Relaxed structures: SnO2

Films of SnO2 with (001) faces were cut to different thicknesses. Each has the bulk's composition, and bare surfaces. The in-plane lattice was held at the bulk's, and all atoms relaxed.

The (001) surface of SnO2 (Pbcn), 5.3 Å film, relaxed in PBE (VASP):
12
Lattice="5.8301 0 0 0 4.7941 0 0 0 17.4639" pbc="T T F"
O 4.092 2.107 6.519
O 1.177 2.688 6.519
Sn 2.458 1.449 7.459
Sn 5.373 3.345 7.459
O 0.69 0.271 8.052
O 3.605 4.524 8.052
O 2.225 2.127 9.412
O 5.14 2.668 9.412
Sn 0.458 0.948 10.005
Sn 3.373 3.846 10.005
O 4.653 0.291 10.945
O 1.738 4.504 10.945

The (001) surface of SnO2 (Pbcn), 5.3 Å film, relaxed in LDA (SIESTA):
12
Lattice="5.6938 0 0 0 4.7808 0 0 0 17.4639" pbc="T T F"
O 4.097 2.022 6.559
O 1.25 2.758 6.559
Sn 2.442 1.441 7.479
Sn 5.289 3.34 7.479
O 0.651 0.327 8.03
O 3.498 4.453 8.03
O 2.196 2.063 9.434
O 5.043 2.718 9.434
Sn 0.405 0.95 9.985
Sn 3.252 3.831 9.985
O 4.444 0.368 10.905
O 1.597 4.413 10.905

The (001) surface of SnO2 (Pbcn), 7.9 Å film, relaxed in PBE (VASP):
18
Lattice="5.8301 0 0 0 4.7941 0 0 0 20.1106" pbc="T T F"
O 3.968 2.123 6.454
O 1.053 2.671 6.454
Sn 2.361 1.407 7.396
Sn 5.276 3.387 7.396
O 0.704 0.242 8.145
O 3.619 4.552 8.145
O 2.052 2.315 9.23
O 4.967 2.479 9.23
Sn 0.487 1.199 10.055
Sn 3.402 3.596 10.055
O 2.052 0.082 10.88
O 4.967 4.712 10.88
O 0.704 2.155 11.965
O 3.619 2.639 11.965
Sn 2.361 0.99 12.714
Sn 5.276 3.804 12.714
O 3.968 0.274 13.656
O 1.053 4.521 13.656

The (001) surface of SnO2 (Pbcn), 7.9 Å film, relaxed in LDA (SIESTA):
18
Lattice="5.6938 0 0 0 4.7808 0 0 0 20.1106" pbc="T T F"
O 3.957 2.079 6.491
O 1.11 2.702 6.491
Sn 2.349 1.398 7.434
Sn 5.196 3.382 7.434
O 0.678 0.248 8.172
O 3.525 4.532 8.172
O 1.924 2.326 9.226
O 4.771 2.455 9.226
Sn 0.406 1.195 10.055
Sn 3.253 3.586 10.055
O 1.924 0.065 10.885
O 4.771 4.716 10.885
O 0.678 2.142 11.938
O 3.525 2.639 11.938
Sn 2.349 0.992 12.676
Sn 5.196 3.789 12.676
O 3.957 0.311 13.619
O 1.11 4.47 13.619

The (001) surface of SnO2 (Pbcn), 10.6 Å film, relaxed in PBE (VASP):
24
Lattice="5.8301 0 0 0 4.7941 0 0 0 22.7573" pbc="T T F"
O 4.023 2.144 6.435
O 1.108 2.65 6.435
Sn 2.429 1.425 7.396
Sn 5.344 3.369 7.396
O 0.767 0.222 8.139
O 3.682 4.572 8.139
O 2.097 2.318 9.22
O 5.012 2.476 9.22
Sn 0.52 1.152 10.037
Sn 3.435 3.642 10.037
O 2.097 0.106 10.95
O 5.012 4.688 10.95
O 0.818 2.291 11.807
O 3.733 2.503 11.807
Sn 2.395 1.245 12.721
Sn 5.31 3.549 12.721
O 0.818 0.079 13.537
O 3.733 4.715 13.537
O 2.148 2.175 14.618
O 5.063 2.619 14.618
Sn 0.487 0.972 15.361
Sn 3.402 3.822 15.361
O 4.722 0.253 16.323
O 1.807 4.541 16.323

The (001) surface of SnO2 (Pbcn), 10.6 Å film, relaxed in LDA (SIESTA):
24
Lattice="5.6938 0 0 0 4.7808 0 0 0 22.7573" pbc="T T F"
O 4.05 2.104 6.489
O 1.203 2.677 6.489
Sn 2.459 1.422 7.457
Sn 5.306 3.359 7.457
O 0.785 0.223 8.188
O 3.632 4.558 8.188
O 2.004 2.322 9.24
O 4.851 2.459 9.24
Sn 0.465 1.139 10.054
Sn 3.312 3.642 10.054
O 1.999 0.086 10.985
O 4.846 4.694 10.985
O 0.848 2.304 11.772
O 3.695 2.477 11.772
Sn 2.381 1.252 12.703
Sn 5.228 3.529 12.703
O 0.843 0.069 13.517
O 3.69 4.712 13.517
O 2.062 2.168 14.569
O 4.909 2.613 14.569
Sn 0.388 0.968 15.3
Sn 3.235 3.812 15.3
O 4.491 0.287 16.268
O 1.644 4.494 16.268
